Computed properties of W4Ag (Fmmm)

The starting structure is that of W (Im-3m), with 1/5 of the W replaced by Ag in one ordered arrangement.

How was it computed?
The geometry is from PBE (Quantum ESPRESSO, 50 Ry cutoff) under symmetry constraints. Values from the machine-learned potential PET-OMat-S follow a separate relaxation.

Computing times, on virtual CPUs of a shared server
Method | k-points | One run
PBE (Quantum ESPRESSO) | 14×14×14 | 2.8 min on 16 CPUs
PET-OMat-S | n/a | under 1 s on 1 CPU
One run is the wall time to compute the 5-atom cell from scratch, at fixed geometry with those k-points, plus any analysis of its bands, orbitals and charges, which differs between methods.

The density of states is a broadened average over interpolated bands, and can be 20% or more from the value at the Fermi level itself.

Where are the atoms?
The crystal is orthorhombic, Fmmm (No. 69), with a = 3.179 Å, b = 4.471 Å, c = 23.103 Å. Its sites are Ag 4b (0, 0, 1/2); W 8i (0, 0, 0.2989), 8i (0, 0, 0.1049).

What does the calculation predict?
Method | Formation energy (eV/atom) | Volume per atom (Å³) | Density of states at E_F (states/eV per atom)
PBE | 0.258 | 16.42 | 0.55
PET-OMat-S | 0.256 | 16.43 | n/a

It has no band gap in PBE, and the states at the Fermi level are mainly W d.

What is known of its stability?
At 0 K, PET-OMat-S finds it unstable against strain. In PBE it is unstable against its elements.